Relaxed structures: Pb4HgTe5

Biaxial strain was applied to Pb4HgTe5 in the (001) plane. Positive strain is tensile. The atoms and the rest of the lattice relaxed, so that the only stress is the imposed one.

Pb4HgTe5 (I4/mmm), unstable to distortion according to a learned potential, relaxed in PBEsol (VASP):
{"group": "I4/mmm", "cell": {"a": 4.513, "c": 31.667}, "sites": [["Hg", "2a", 0, 0, 0], ["Pb", "4e", 0, 0, 0.1982], ["Pb", "4e", 0, 0, 0.4014], ["Te", "2b", 0, 0, 0.5], ["Te", "4e", 0, 0, 0.0957], ["Te", "4e", 0, 0, 0.2995]]}

Pb4HgTe5 (I4/mmm), -2% biaxial strain in the (001) plane, relaxed in r2SCAN (VASP):
{"group": "I4/mmm", "cell": {"a": 4.492, "c": 32.493}, "sites": [["Hg", "2a", 0, 0, 0], ["Pb", "4e", 0, 0, 0.1984], ["Pb", "4e", 0, 0, 0.4014], ["Te", "2b", 0, 0, 0.5], ["Te", "4e", 0, 0, 0.0987], ["Te", "4e", 0, 0, 0.3003]]}

Pb4HgTe5 (I4/mmm), -2% biaxial strain in the (001) plane, relaxed in PBEsol (VASP):
{"group": "I4/mmm", "cell": {"a": 4.423, "c": 31.994}, "sites": [["Hg", "2a", 0, 0, 0], ["Pb", "4e", 0, 0, 0.1979], ["Pb", "4e", 0, 0, 0.4012], ["Te", "2b", 0, 0, 0.5], ["Te", "4e", 0, 0, 0.0982], ["Te", "4e", 0, 0, 0.2999]]}

Pb4HgTe5 (I4/mmm), -1% biaxial strain in the (001) plane, relaxed in r2SCAN (VASP):
{"group": "I4/mmm", "cell": {"a": 4.538, "c": 32.209}, "sites": [["Hg", "2a", 0, 0, 0], ["Pb", "4e", 0, 0, 0.1987], ["Pb", "4e", 0, 0, 0.4017], ["Te", "2b", 0, 0, 0.5], ["Te", "4e", 0, 0, 0.0964], ["Te", "4e", 0, 0, 0.2998]]}

Pb4HgTe5 (I4/mmm), -1% biaxial strain in the (001) plane, relaxed in PBEsol (VASP):
{"group": "I4/mmm", "cell": {"a": 4.468, "c": 31.769}, "sites": [["Hg", "2a", 0, 0, 0], ["Pb", "4e", 0, 0, 0.1981], ["Pb", "4e", 0, 0, 0.4012], ["Te", "2b", 0, 0, 0.5], ["Te", "4e", 0, 0, 0.0966], ["Te", "4e", 0, 0, 0.2997]]}

Pb4HgTe5 (I4/mmm), +1% biaxial strain in the (001) plane, relaxed in r2SCAN (VASP):
{"group": "I4/mmm", "cell": {"a": 4.629, "c": 32.004}, "sites": [["Hg", "2a", 0, 0, 0], ["Pb", "4e", 0, 0, 0.1989], ["Pb", "4e", 0, 0, 0.4025], ["Te", "2b", 0, 0, 0.5], ["Te", "4e", 0, 0, 0.0948], ["Te", "4e", 0, 0, 0.2995]]}

Pb4HgTe5 (I4/mmm), +1% biaxial strain in the (001) plane, relaxed in PBEsol (VASP):
{"group": "I4/mmm", "cell": {"a": 4.558, "c": 31.589}, "sites": [["Hg", "2a", 0, 0, 0], ["Pb", "4e", 0, 0, 0.1983], ["Pb", "4e", 0, 0, 0.4017], ["Te", "2b", 0, 0, 0.5], ["Te", "4e", 0, 0, 0.0951], ["Te", "4e", 0, 0, 0.2994]]}

Pb4HgTe5 (I4/mmm), +2% biaxial strain in the (001) plane, relaxed in r2SCAN (VASP):
{"group": "I4/mmm", "cell": {"a": 4.675, "c": 31.918}, "sites": [["Hg", "2a", 0, 0, 0], ["Pb", "4e", 0, 0, 0.1991], ["Pb", "4e", 0, 0, 0.4029], ["Te", "2b", 0, 0, 0.5], ["Te", "4e", 0, 0, 0.0942], ["Te", "4e", 0, 0, 0.2994]]}

Pb4HgTe5 (I4/mmm), +2% biaxial strain in the (001) plane, relaxed in PBEsol (VASP):
{"group": "I4/mmm", "cell": {"a": 4.603, "c": 31.518}, "sites": [["Hg", "2a", 0, 0, 0], ["Pb", "4e", 0, 0, 0.1984], ["Pb", "4e", 0, 0, 0.4019], ["Te", "2b", 0, 0, 0.5], ["Te", "4e", 0, 0, 0.0946], ["Te", "4e", 0, 0, 0.2994]]}

Pb4HgTe5 (I4/mmm), +2% biaxial strain in the (001) plane, other dimensions held, relaxed in r2SCAN (VASP):
{"group": "I4/mmm", "cell": {"a": 4.675, "c": 32.099}, "sites": [["Hg", "2a", 0, 0, 0], ["Pb", "4e", 0, 0, 0.1992], ["Pb", "4e", 0, 0, 0.403], ["Te", "2b", 0, 0, 0.5], ["Te", "4e", 0, 0, 0.0943], ["Te", "4e", 0, 0, 0.2994]]}

Pb4HgTe5 (I4/mmm), +2% biaxial strain in the (001) plane, other dimensions held, relaxed in PBEsol (VASP):
{"group": "I4/mmm", "cell": {"a": 4.603, "c": 31.666}, "sites": [["Hg", "2a", 0, 0, 0], ["Pb", "4e", 0, 0, 0.1984], ["Pb", "4e", 0, 0, 0.402], ["Te", "2b", 0, 0, 0.5], ["Te", "4e", 0, 0, 0.0947], ["Te", "4e", 0, 0, 0.2994]]}
